Trigonal WHfSe4 from first principles

This crystal was built from WSnSe4 (P3m1; itself made from SnS2 by substitution) by replacing Sn by Hf.

Method
Structure relaxed by rev-vdW-DF2 in the program VASP.

Computing times, on virtual CPUs of a shared server
Method | k-points | One run
rev-vdW-DF2 (VASP) | 12×12×3 | 2.8 min on 1 CPU
rSCAN (VASP) | 12×12×3 | 6.9 min on 1 CPU
One run is the wall time to compute the 6-atom cell from scratch, at fixed geometry with those k-points, plus any analysis of its bands, orbitals and charges, which differs between methods.

A machine-learned potential finds that this structure, once disturbed, distorts and gains at least 76 meV per atom. The density of states is a broadened average over interpolated bands, and can be 20% or more from the value at the Fermi level itself.

Structure
The crystal is trigonal (P3m1). Its primitive cell in JSON:
{"lattice_angstrom": [[3.5434, 0.0, 0.0], [-1.7717, 3.0686, 0.0], [0.0, 0.0, 12.5182]], "species": ["Se", "Se", "Se", "Se", "Hf", "W"], "fractional": [[0.6667, 0.3333, 0.751], [0.3333, 0.6667, 0.2587], [0.0, 0.0, 0.992], [0.0, 0.0, 0.498], [0.6667, 0.3333, 0.1256], [0.3333, 0.6667, 0.6246]]}

Properties
Property | rev-vdW-DF2
Formation energy (eV/atom) | −0.751
Volume per atom (Å³) | 22.69
Density of states at E_F (states/eV per atom) | 0.32

It has no band gap in rev-vdW-DF2, and the states at the Fermi level are mainly W d and Se p.